Relaxed structures: Ag2SnS2Se

In Ag2SnS2Se, a fraction x of the Ag atoms was replaced by Cu. Every composition used one cell of 12 atoms with 4 of these sites, and the atoms and the lattice relaxed.

Ag2SnS2Se (Cmc21), relaxed in r2SCAN (VASP):
{"group": "Cmc2_1", "cell": {"a": 12.361, "b": 7.225, "c": 6.868}, "sites": [["Ag", "8b", 0.1748, 0.148, 0.4999], ["S", "8b", 0.1631, 0.1772, 0.1337], ["Se", "4a", 0, 0.3309, 0.6544], ["Sn", "4a", 0, 0.3264, 0.0372]]}

Ag2SnS2Se (Cmc21), relaxed in PBEsol (VASP):
{"group": "Cmc2_1", "cell": {"a": 12.206, "b": 7.116, "c": 6.808}, "sites": [["Ag", "8b", 0.1745, 0.1541, 0.4994], ["S", "8b", 0.1659, 0.1704, 0.1356], ["Se", "4a", 0, 0.3266, 0.6507], ["Sn", "4a", 0, 0.3228, 0.0379]]}

CuAg3Sn2S4Se2 (P1), relaxed in PBEsol (VASP):
12
Lattice="6.0307 -3.5167 0.0099 6.0022 3.4682 0.0064 0.0092 -0.0033 6.7172" pbc="T T T"
S 8.029 -2.337 2.24
Se 6.049 1.194 2.397
S 10.016 1.104 2.465
Sn 6.047 -1.307 3.103
Ag 9.909 -1.208 3.422
Ag 2.169 -0.996 3.407
Se 6.174 -1.308 5.752
S 1.989 -1.023 5.867
S 3.874 2.2 5.877
Sn 5.998 1.22 6.488
Cu 2.095 1.076 6.693
Ag 9.922 1.068 6.679

CuAgSnS2Se (P21), relaxed in PBEsol (VASP):
{"group": "P2_1", "cell": {"a": 6.85, "b": 6.587, "c": 6.894, "beta": 119.76}, "sites": [["Ag", "2a", 0.3557, 0.9955, 0.3289], ["Cu", "2a", 0.3566, 0.501, 0.0132], ["S", "2a", 0.3317, 0.3742, 0.3052], ["S", "2a", 0.3565, 0.8433, 0.9971], ["Se", "2a", 0.0225, 0.3638, 0.6928], ["Sn", "2a", 0.0058, 0.9635, 0.6888]]}

Cu3AgSn2S4Se2 (P1), relaxed in PBEsol (VASP):
12
Lattice="5.854 -3.3821 -0.0095 5.8598 3.3918 -0.0096 -0.0107 -0.0001 6.5052" pbc="T T T"
Cu 9.591 1.041 0.016
Ag 2.11 1.064 0.019
S 9.618 1.067 2.265
Se 5.85 1.321 2.392
S 2.096 1.048 2.498
Sn 5.834 -1.258 3.011
Cu 2.087 -1.113 3.213
Cu 9.648 -1.003 3.192
S 2.083 -1.208 5.487
S 9.748 -0.945 5.465
Se 5.698 -1.243 5.642
Sn 5.855 1.287 6.253

Cu2SnS2Se (Cmc21), relaxed in PBEsol (VASP):
{"group": "Cmc2_1", "cell": {"a": 11.552, "b": 6.676, "c": 6.402}, "sites": [["Cu", "8b", 0.1797, 0.1556, 0.5017], ["S", "8b", 0.1795, 0.1541, 0.1472], ["Se", "4a", 0, 0.3055, 0.6245], ["Sn", "4a", 0, 0.3094, 0.0363]]}
